Crystal record: InAgO (P-42m)

InAgO was modelled from InCuO (P-42m; itself made from Cu2O by substitution) by replacing Cu by Ag.

The DFT code relaxed the cell in PBE, with the DFT code's soft PAW datasets, plane waves to 420 eV, Gaussian smearing of 0.1 eV. A copy was also relaxed with the machine-learned potential MACE-MPA-0.

Computing times, on virtual CPUs of a shared Intel Xeon (Granite Rapids) server
Method | k-points | One run
PBE | 7×7×3 | 1.9 min on 1 CPU
r2SCAN | 7×7×3 | 4 min on 2 CPUs
MACE-MPA-0 | n/a | under 1 s on 1 CPU
One run is the wall time to compute the 12-atom cell from scratch, at fixed geometry with those k-points, plus any analysis of its bands, orbitals and charges, which differs between methods.

The cell's proportions changed by 43% as it relaxed. A machine-learned potential finds that this structure, once disturbed, distorts and gains at least 112 meV per atom. The density of states is a broadened average over interpolated bands, and can be 20% or more from the value at the Fermi level itself.

The crystal is tetragonal (P-42m). Its primitive cell in POSCAR format:
InAgO
1.0
5.2437 0 0
0 5.2437 0
0 0 9.1867
O Ag In
4 4 4
Direct
0.5 0.5 0.7841
0 0 0
0.5 0.5 0.2159
0 0 0.5
0.748 0.748 0.8938
0.252 0.252 0.8938
0.252 0.748 0.1062
0.748 0.252 0.1062
0.2724 0.7276 0.6118
0.7276 0.2724 0.6118
0.7276 0.7276 0.3882
0.2724 0.2724 0.3882

At 0 K, MACE-MPA-0 finds it unstable, with imaginary vibration at the zone centre (down to 76i cm⁻¹).

Formation energy (eV/atom): PBE gives −0.241, MACE-MPA-0 gives −0.363
Volume per atom (Å³): PBE gives 21.05, MACE-MPA-0 gives 20.57
Density of states within 0.4 eV of E_F (states/eV per atom): PBE gives 0.21

It has no band gap in PBE, and the states at the Fermi level are mainly In p, In s and O p.